Computed properties of Co3Cu (P3m1)

The starting structure is that of Co (P6_3/mmc), with 1/4 of the Co replaced by Cu in one ordered arrangement.

Method
We optimised the atoms and lattice with plane-wave PBEsol in VASP, keeping the symmetry. We then ran r2SCAN (VASP) and SCAN+rVV10 (VASP) on the result. For comparison we relaxed it with the machine-learned potential MACE-MPA-0.

Computing times, on virtual CPUs of a shared Intel Xeon server
Method | k-points | One run
PBEsol (VASP) | 14×14×1 | 3.3 min on 8 CPUs
r2SCAN (VASP) | 14×14×1 | 10 min on 8 CPUs
SCAN+rVV10 (VASP) | 14×14×1 | 14 min on 8 CPUs
MACE-MPA-0 | n/a | under 1 s on 1 CPU
One run is the wall time to compute the 12-atom cell from scratch, at fixed geometry with those k-points, plus any analysis of its bands, orbitals and charges, which differs between methods.

SCAN+rVV10 is the meta-GGA SCAN with nonlocal correlation for dispersion forces. The density of states is a broadened average over interpolated bands, and can be 20% or more from the value at the Fermi level itself. The spins were started parallel, and another order may lie lower.

Properties
Formation energy (eV/atom): PBEsol gives 0.050, MACE-MPA-0 gives 0.039
Bulk modulus (GPa): MACE-MPA-0 gives 178
Density of states within 0.4 eV of E_F (states/eV per atom): PBEsol gives 0.92, r2SCAN gives 0.69, SCAN+rVV10 gives 0.67

Stability
At 0 K, MACE-MPA-0 finds no imaginary vibration at the zone centre. In PBEsol it is unstable against its elements.

Structure
data_Co3Cu
_symmetry_space_group_name_H-M 'P3m1'
_symmetry_Int_Tables_number 156
_cell_length_a 2.46
_cell_length_b 2.46
_cell_length_c 24.291
_cell_angle_alpha 90
_cell_angle_beta 90
_cell_angle_gamma 120
loop_
_atom_site_label
_atom_site_fract_x
_atom_site_fract_y
_atom_site_fract_z
Co1 0 0 0.1725
Co2 0.6667 0.3333 0.2522
Co3 0 0 0.3349
Co4 0.3333 0.6667 0.4159
Co5 0 0 0.4985
Co6 0.6667 0.3333 0.5788
Co7 0.3333 0.6667 0.7511
Co8 0 0 0.8323
Co9 0.6667 0.3333 0.9134
Cu1 0 0 0.9992
Cu2 0.3333 0.6667 0.0861
Cu3 0 0 0.665